Relaxed structures: HfGeSi2O8

Biaxial strain was applied to HfGeSi2O8 in the (110) plane. Positive strain is tensile. Indices refer to the conventional cell of the ordered crystal (I-4m2). The atoms and the rest of the lattice relaxed, so that the only stress is the imposed one.

HfGeSi2O8 (I-4m2), -1% biaxial strain in the (110) plane, relaxed in PBEsol (VASP):
{"group": "F222", "cell": {"a": 5.934, "b": 8.904, "c": 9.098}, "sites": [["Ge", "4a", 0, 0, 0], ["Hf", "4d", 0.25, 0.25, 0.75], ["O", "16k", 0.0659, 0.1534, 0.1534], ["O", "16k", 0.1866, 0.0926, 0.5926], ["Si", "4b", 0, 0, 0.5], ["Si", "4c", 0.25, 0.25, 0.25]]}

HfGeSi2O8 (I-4m2), +1% biaxial strain in the (110) plane, relaxed in PBEsol (VASP):
{"group": "F222", "cell": {"a": 6.054, "b": 8.893, "c": 9.084}, "sites": [["Ge", "4a", 0, 0, 0], ["Hf", "4c", 0.25, 0.25, 0.25], ["O", "16k", 0.0659, 0.1536, 0.8466], ["O", "16k", 0.1843, 0.0928, 0.407], ["Si", "4b", 0, 0, 0.5], ["Si", "4d", 0.25, 0.25, 0.75]]}

HfGeSi2O8 (I-4m2), +2% biaxial strain in the (110) plane, relaxed in PBEsol (VASP):
{"group": "F222", "cell": {"a": 6.114, "b": 8.792, "c": 9.174}, "sites": [["Ge", "4a", 0, 0, 0], ["Hf", "4c", 0.25, 0.25, 0.25], ["O", "16k", 0.066, 0.1538, 0.8467], ["O", "16k", 0.1831, 0.0927, 0.4066], ["Si", "4b", 0, 0, 0.5], ["Si", "4d", 0.25, 0.25, 0.75]]}

HfGeSi2O8 (I-4m2), +2% biaxial strain in the (110) plane, other dimensions held, relaxed in PBEsol (VASP):
{"group": "F222", "cell": {"a": 6.114, "b": 8.994, "c": 9.174}, "sites": [["Ge", "4a", 0, 0, 0], ["Hf", "4c", 0.25, 0.25, 0.25], ["O", "16k", 0.0655, 0.1544, 0.8457], ["O", "16k", 0.1836, 0.0927, 0.4071], ["Si", "4b", 0, 0, 0.5], ["Si", "4d", 0.25, 0.25, 0.75]]}
